Relaxed structures: Cu2ZnSnS4

Shear strain was applied to Cu2ZnSnS4 between [100] and [001]. The strain is the decrease of the right angle between them, in hundredths of a radian. Only the atoms relaxed in the strained cells.

Cu2ZnSnS4 (I-4), +1.12% shear strain between [100] and [001], relaxed in PBE (VASP):
8
Lattice="2.7662 5.4826 2.7356 -2.705 5.4519 -2.7356 -2.7662 -5.4826 2.7356" pbc="T T T"
Zn -2.718 2.718 -0.003
S -4.155 -1.436 1.287
S -1.274 1.404 1.331
S -1.415 6.874 1.418
S 1.434 4.061 1.458
Sn -2.737 -0.015 2.731
Cu 0.016 2.734 2.729
Cu -0.001 0 5.462

Cu2ZnSnS4 (I-4), +2.25% shear strain between [100] and [001], relaxed in PBE (VASP):
8
Lattice="2.7971 5.498 2.7356 -2.6741 5.4365 -2.7356 -2.7971 -5.498 2.7356" pbc="T T T"
Zn -2.7 2.703 -0.007
S -4.164 -1.458 1.293
S -1.265 1.396 1.338
S -1.375 6.867 1.425
S 1.456 4.068 1.464
Sn -2.739 -0.03 2.726
Cu 0.032 2.734 2.722
Cu -0.002 0 5.453

Cu2ZnSnS4 (I-4), +2.25% shear strain between [100] and [001], relaxed in LDA (CP2K):
8
Lattice="2.7237 5.3538 2.6638 -2.6039 5.2938 -2.6638 -2.7237 -5.3538 2.6638" pbc="T T T"
Zn -2.629 2.632 -0.008
S -4.059 -1.424 1.247
S -1.221 1.363 1.299
S 1.423 3.956 1.436
S -1.351 6.692 1.394
Sn -2.668 -0.03 2.656
Cu 0.032 2.662 2.65
Cu -0.003 0 5.309

Cu2ZnSnS4 (I-4), +3.38% shear strain between [100] and [001], relaxed in PBE (VASP):
8
Lattice="2.828 5.5135 2.7356 -2.6432 5.421 -2.7356 -2.828 -5.5135 2.7356" pbc="T T T"
Zn -2.682 2.687 -0.01
S -4.172 -1.48 1.298
S -1.257 1.386 1.345
S -1.337 6.861 1.433
S 1.479 4.075 1.468
Sn -2.741 -0.046 2.721
Cu 0.048 2.734 2.714
Cu -0.003 -0.001 5.444

Cu2ZnSnS4 (I-4), +3.38% shear strain between [100] and [001], relaxed in LDA (CP2K):
8
Lattice="2.7538 5.3688 2.6638 -2.5738 5.2788 -2.6638 -2.7538 -5.3688 2.6638" pbc="T T T"
Zn -2.611 2.616 -0.013
S -4.067 -1.446 1.252
S -1.213 1.355 1.307
S 1.445 3.963 1.441
S -1.313 6.685 1.401
Cu 0.049 2.663 2.642
Sn -2.67 -0.044 2.652
Cu -0.005 -0.001 5.3
